Relaxed structures: W4Ge3Si5

One point defect at a time was put into W4Ge3Si5: Si vacancy (site 5 of 5); Si-on-W antisite (site 1 of 4); W vacancy (site 4 of 4). The perfect cell has 24 atoms. Its lattice was held, and the atoms relaxed.

W4Ge3Si5 (Pm), relaxed in PBEsol (GPAW):
{"group": "Pm", "cell": {"a": 4.594, "b": 4.59, "c": 7.957, "beta": 90.05}, "sites": [["Ge", "1a", 0.0029, 0, 0.3331], ["Ge", "1b", 0.2508, 0.5, 0.9163], ["Ge", "1b", 0.7461, 0.5, 0.4181], ["Si", "1a", 0.495, 0, 0.1636], ["Si", "1a", 0.506, 0, 0.8305], ["Si", "1a", 0.9976, 0, 0.6716], ["Si", "1b", 0.2518, 0.5, 0.5826], ["Si", "1b", 0.7544, 0.5, 0.082], ["W", "1a", 0.4933, 0, 0.5052], ["W", "1a", 0.9941, 0, 0.9995], ["W", "1b", 0.2563, 0.5, 0.248], ["W", "1b", 0.7515, 0.5, 0.7494]]}

A neutral Si vacancy (site 5 of 5) in W4Ge3Si5 (Pm), 24-atom cell, relaxed in PBEsol (GPAW):
23
Lattice="-4.5942 4.5899 -0.0205 4.5942 4.5899 0.0205 4.6225 0 -7.9361" pbc="T T T"
Si 5.787 6.885 -7.305
Si 2.315 4.679 -6.659
Si 6.91 4.501 -6.639
W 3.377 2.295 -5.916
W 3.506 6.885 -5.919
Ge 0.013 4.632 -5.35
Ge 4.607 4.548 -5.33
Ge 1.212 6.885 -4.781
Ge 1.164 2.295 -4.639
W -2.259 4.594 -3.935
W 2.336 4.585 -3.915
Si 3.481 2.295 -3.292
Si 3.434 6.885 -3.266
Si 0.019 4.599 -2.625
Si 4.613 4.581 -2.605
W 1.159 2.295 -2.052
W 1.165 6.885 -1.983
Si -2.327 4.603 -1.319
Si 2.267 4.576 -1.299
Ge -0.999 2.295 -0.573
Ge -1.279 6.885 -0.572
W 0.002 4.652 -0.033
W 0.002 9.118 -0.033

A neutral Si-on-W antisite (site 1 of 4) in W4Ge3Si5 (Pm), 24-atom cell, relaxed in PBEsol (GPAW):
24
Lattice="-4.5942 4.5899 -0.0205 4.5942 4.5899 0.0205 4.6225 0 -7.9361" pbc="T T T"
Si 5.686 2.335 -7.224
Si 5.686 6.845 -7.224
Si 2.333 4.59 -6.651
Si 6.937 4.59 -6.63
W 3.377 2.31 -5.922
W 3.377 6.87 -5.922
Ge -0.031 4.59 -5.403
Ge 4.608 4.59 -5.315
Ge 1.134 2.3 -4.586
Ge 1.134 6.88 -4.586
W -2.27 4.59 -3.933
W 2.329 4.59 -3.899
Si 3.436 2.28 -3.272
Si 3.436 6.9 -3.272
Si 4.614 4.59 -2.697
Si 0.05 4.59 -2.64
W 1.127 2.251 -1.936
W 1.127 6.929 -1.936
Si -2.135 4.59 -1.421
Si 2.267 4.59 -1.302
Ge -1.185 2.266 -0.608
Ge -1.185 6.913 -0.608
Si -4.227 4.59 -0.338
W 0.034 4.59 -0.014

A neutral W vacancy (site 4 of 4) in W4Ge3Si5 (Pm), 24-atom cell, relaxed in PBEsol (GPAW):
23
Lattice="-4.5942 4.5899 -0.0205 4.5942 4.5899 0.0205 4.6225 0 -7.9361" pbc="T T T"
Si 5.723 2.295 -7.268
Si 5.761 6.885 -7.298
Si 2.352 4.594 -6.619
Si 6.946 4.586 -6.599
W 3.443 2.295 -5.965
Ge -0.051 4.483 -5.329
Ge 4.543 4.697 -5.309
Ge 1.283 6.885 -4.72
Ge 1.169 2.295 -4.638
W -2.273 4.591 -3.954
W 2.321 4.589 -3.934
Si 3.478 2.295 -3.316
Si 3.419 6.885 -3.309
Si 0.016 4.624 -2.628
Si 4.61 4.556 -2.607
W 1.164 2.295 -1.98
W 1.158 6.885 -1.984
Si -2.302 4.587 -1.357
Si 2.292 4.593 -1.336
Ge -1.151 2.295 -0.672
Ge -1.148 6.885 -0.514
W -4.561 4.595 -0.028
W 0.033 4.585 -0.008
